Cubic TaMnNiAl from first principles

TaMnNiAl was derived from NbMnCoAl (F-43m; itself made from NbOs2Al by substitution) by replacing Nb by Ta, then replacing Co by Ni.

How was it computed?
PBE: plane-wave DFT (VASP), gave the structure
PET-OMat-S: machine-learned potential, relaxed for itself
PBEsol: plane-wave DFT (Quantum ESPRESSO), relaxed for itself

Computing times, on virtual CPUs of a shared server
Method | k-points | One run
PBE (VASP) | 11×11×11 | not given
PBEsol (Quantum ESPRESSO) | 11×11×11 | 3.7 min on 1 CPU
r2SCAN (GPAW) | 11×11×11 | not given
PET-OMat-S | n/a | under 1 s on 1 CPU
One run is the wall time to compute the 4-atom cell from scratch, at fixed geometry with those k-points, plus any analysis of its bands, orbitals and charges, which differs between methods.

The density of states is a broadened average over interpolated bands, and can be 20% or more from the value at the Fermi level itself. The properties listed below are for a state with no moment on Mn or Ni. The formation energy's elemental references include antiferromagnetic fcc Mn. The Fermi velocity is from interpolated bands, which at times puts it 10 to 20% too low.

Where are the atoms?
Cubic, F-43m (No. 216), with a = 5.984 Å
Al 4b (0, 0, 1/2)
Mn 4d (1/4, 1/4, 3/4)
Ni 4c (1/4, 1/4, 1/4)
Ta 4a (0, 0, 0)

What does the calculation predict?
Property | Method and value
Formation energy (eV/atom) | PBE gives −0.320, PET-OMat-S gives −0.330, PBEsol gives −0.317
Volume per atom (Å³) | PBE gives 13.39, PET-OMat-S gives 13.39, PBEsol gives 12.95
Bulk modulus (GPa) | PBE gives 198, PET-OMat-S gives 192
Density of states at E_F (states/eV per atom) | PBE gives 0.81, PBEsol gives 0.79
Shear modulus (GPa) | PBE gives 69, PET-OMat-S gives 67
Debye temperature from elasticity (K) | PBE gives 370, PET-OMat-S gives 366
Highest phonon at Γ (cm⁻¹) | PBE gives 307, PET-OMat-S gives 308
Mean Fermi velocity (10⁵ m/s) | PBE gives 2.9, PBEsol gives 3.0

It has no band gap in PBE, and the states at the Fermi level are mainly Ni d and Mn d.

What is known of its stability?
At 0 K, PBE finds no imaginary vibration at the zone centre.